Relaxed structures: W4GeSi7

In W4GeSi7, every W atom was replaced by Mo or Ta. Each began in the structure of W4GeSi7, and the atoms and the lattice relaxed within its symmetry.

W4GeSi7 (Pmm2), relaxed in PBEsol (our DFT code):
{"group": "Pmm2", "cell": {"a": 3.215, "b": 6.433, "c": 7.862}, "sites": [["Ge", "1b", 0, 0.5, 0.3337], ["Si", "1a", 0, 0, 0.3362], ["Si", "1a", 0, 0, 0.667], ["Si", "1b", 0, 0.5, 0.6675], ["Si", "2h", 0.5, 0.2451, 0.1625], ["Si", "2h", 0.5, 0.2503, 0.8339], ["W", "1a", 0, 0, 0], ["W", "1b", 0, 0.5, 0.9974], ["W", "2h", 0.5, 0.2465, 0.5027]]}

W4GeSi7 (Pmm2), relaxed in BEEF-vdW (VASP):
{"group": "Pmm2", "cell": {"a": 3.238, "b": 6.479, "c": 7.913}, "sites": [["Ge", "1b", 0, 0.5, 0.3334], ["Si", "1a", 0, 0, 0.336], ["Si", "1a", 0, 0, 0.6674], ["Si", "1b", 0, 0.5, 0.6679], ["Si", "2h", 0.5, 0.2445, 0.1624], ["Si", "2h", 0.5, 0.2503, 0.8336], ["W", "1a", 0, 0, 0], ["W", "1b", 0, 0.5, 0.997], ["W", "2h", 0.5, 0.246, 0.5031]]}

W4GeSi7 (Pmm2), relaxed in LDA (VASP):
{"group": "Pmm2", "cell": {"a": 3.205, "b": 6.413, "c": 7.835}, "sites": [["Ge", "1b", 0, 0.5, 0.334], ["Si", "1a", 0, 0, 0.3363], ["Si", "1a", 0, 0, 0.6667], ["Si", "1b", 0, 0.5, 0.6672], ["Si", "2h", 0.5, 0.2453, 0.1624], ["Si", "2h", 0.5, 0.2503, 0.8342], ["W", "1a", 0, 0, 0], ["W", "1b", 0, 0.5, 0.9975], ["W", "2h", 0.5, 0.2466, 0.5026]]}

Mo4GeSi7 (Pmm2), relaxed in PBEsol (our DFT code):
{"group": "Pmm2", "cell": {"a": 3.204, "b": 6.411, "c": 7.864}, "sites": [["Ge", "1b", 0, 0.5, 0.3344], ["Mo", "1a", 0, 0, 0.9998], ["Mo", "1b", 0, 0.5, 0.9977], ["Mo", "2h", 0.5, 0.2469, 0.5027], ["Si", "1a", 0, 0, 0.3371], ["Si", "1a", 0, 0, 0.666], ["Si", "1b", 0, 0.5, 0.6671], ["Si", "2h", 0.5, 0.2449, 0.1617], ["Si", "2h", 0.5, 0.2503, 0.8346]]}

Mo4GeSi7 (Pmm2), relaxed in BEEF-vdW (VASP):
{"group": "Pmm2", "cell": {"a": 3.228, "b": 6.46, "c": 7.919}, "sites": [["Ge", "1b", 0, 0.5, 0.3341], ["Mo", "1a", 0, 0, 0.9998], ["Mo", "1b", 0, 0.5, 0.9973], ["Mo", "2h", 0.5, 0.2465, 0.5031], ["Si", "1a", 0, 0, 0.337], ["Si", "1a", 0, 0, 0.6664], ["Si", "1b", 0, 0.5, 0.6676], ["Si", "2h", 0.5, 0.2441, 0.1615], ["Si", "2h", 0.5, 0.2504, 0.8342]]}

Mo4GeSi7 (Pmm2), relaxed in LDA (VASP):
{"group": "Pmm2", "cell": {"a": 3.194, "b": 6.391, "c": 7.836}, "sites": [["Ge", "1b", 0, 0.5, 0.3346], ["Mo", "1a", 0, 0, 0.9999], ["Mo", "1b", 0, 0.5, 0.9978], ["Mo", "2h", 0.5, 0.247, 0.5026], ["Si", "1a", 0, 0, 0.3372], ["Si", "1a", 0, 0, 0.6658], ["Si", "1b", 0, 0.5, 0.6668], ["Si", "2h", 0.5, 0.2452, 0.1616], ["Si", "2h", 0.5, 0.2503, 0.8348]]}

Ta4GeSi7 (Pmm2), relaxed in PBEsol (our DFT code):
{"group": "Pmm2", "cell": {"a": 3.264, "b": 6.536, "c": 8.2}, "sites": [["Ge", "1b", 0, 0.5, 0.3315], ["Si", "1a", 0, 0, 0.3324], ["Si", "1a", 0, 0, 0.6696], ["Si", "1b", 0, 0.5, 0.6705], ["Si", "2h", 0.5, 0.2449, 0.1651], ["Si", "2h", 0.5, 0.2498, 0.8319], ["Ta", "1a", 0, 0, 0.9991], ["Ta", "1b", 0, 0.5, 0.9987], ["Ta", "2h", 0.5, 0.2469, 0.5021]]}

Ta4GeSi7 (Pmm2), relaxed in BEEF-vdW (VASP):
{"group": "Pmm2", "cell": {"a": 3.289, "b": 6.581, "c": 8.256}, "sites": [["Ge", "1b", 0, 0.5, 0.3308], ["Si", "1a", 0, 0, 0.3317], ["Si", "1a", 0, 0, 0.6706], ["Si", "1b", 0, 0.5, 0.6712], ["Si", "2h", 0.5, 0.2443, 0.1654], ["Si", "2h", 0.5, 0.2498, 0.8312], ["Ta", "1a", 0, 0, 0.9991], ["Ta", "1b", 0, 0.5, 0.9984], ["Ta", "2h", 0.5, 0.2461, 0.5026]]}

Ta4GeSi7 (Pmm2), relaxed in LDA (VASP):
{"group": "Pmm2", "cell": {"a": 3.255, "b": 6.507, "c": 8.167}, "sites": [["Ge", "1b", 0, 0.5, 0.3318], ["Si", "1a", 0, 0, 0.3328], ["Si", "1a", 0, 0, 0.6691], ["Si", "1b", 0, 0.5, 0.6702], ["Si", "2h", 0.5, 0.2452, 0.165], ["Si", "2h", 0.5, 0.2498, 0.8321], ["Ta", "1a", 0, 0, 0.9991], ["Ta", "1b", 0, 0.5, 0.9988], ["Ta", "2h", 0.5, 0.2472, 0.502]]}

Ta4GeSi7 (Pmm2), held on the lattice of W4GeSi7, relaxed in r2SCAN (our DFT code):
{"group": "Pmm2", "cell": {"a": 3.226, "b": 6.455, "c": 7.848}, "sites": [["Ge", "1b", 0, 0.5, 0.3318], ["Si", "1a", 0, 0, 0.3322], ["Si", "1a", 0, 0, 0.6691], ["Si", "1b", 0, 0.5, 0.6704], ["Si", "2h", 0.5, 0.2445, 0.1656], ["Si", "2h", 0.5, 0.2499, 0.8319], ["Ta", "1a", 0, 0, 0.9991], ["Ta", "1b", 0, 0.5, 0.9991], ["Ta", "2h", 0.5, 0.2472, 0.5016]]}

Ta4GeSi7 (Pmm2), held on the lattice of W4GeSi7, relaxed in PBEsol (our DFT code):
{"group": "Pmm2", "cell": {"a": 3.215, "b": 6.433, "c": 7.862}, "sites": [["Ge", "1b", 0, 0.5, 0.3318], ["Si", "1a", 0, 0, 0.3322], ["Si", "1a", 0, 0, 0.6692], ["Si", "1b", 0, 0.5, 0.6703], ["Si", "2h", 0.5, 0.2449, 0.1658], ["Si", "2h", 0.5, 0.2499, 0.8318], ["Ta", "1a", 0, 0, 0.9991], ["Ta", "1b", 0, 0.5, 0.9991], ["Ta", "2h", 0.5, 0.2472, 0.5016]]}

Ta4GeSi7 (Pmm2), held on the lattice of W4GeSi7, relaxed in BEEF-vdW (VASP):
{"group": "Pmm2", "cell": {"a": 3.238, "b": 6.48, "c": 7.913}, "sites": [["Ge", "1b", 0, 0.5, 0.3313], ["Si", "1a", 0, 0, 0.3316], ["Si", "1a", 0, 0, 0.6699], ["Si", "1b", 0, 0.5, 0.6708], ["Si", "2h", 0.5, 0.2444, 0.166], ["Si", "2h", 0.5, 0.25, 0.8314], ["Ta", "1a", 0, 0, 0.999], ["Ta", "1b", 0, 0.5, 0.9988], ["Ta", "2h", 0.5, 0.2466, 0.5019]]}

Ta4GeSi7 (Pmm2), held on the lattice of W4GeSi7, relaxed in LDA (VASP):
{"group": "Pmm2", "cell": {"a": 3.205, "b": 6.413, "c": 7.835}, "sites": [["Ge", "1b", 0, 0.5, 0.3321], ["Si", "1a", 0, 0, 0.3325], ["Si", "1a", 0, 0, 0.6688], ["Si", "1b", 0, 0.5, 0.67], ["Si", "2h", 0.5, 0.2451, 0.1656], ["Si", "2h", 0.5, 0.2499, 0.8321], ["Ta", "1a", 0, 0, 0.9991], ["Ta", "1b", 0, 0.5, 0.9992], ["Ta", "2h", 0.5, 0.2474, 0.5015]]}
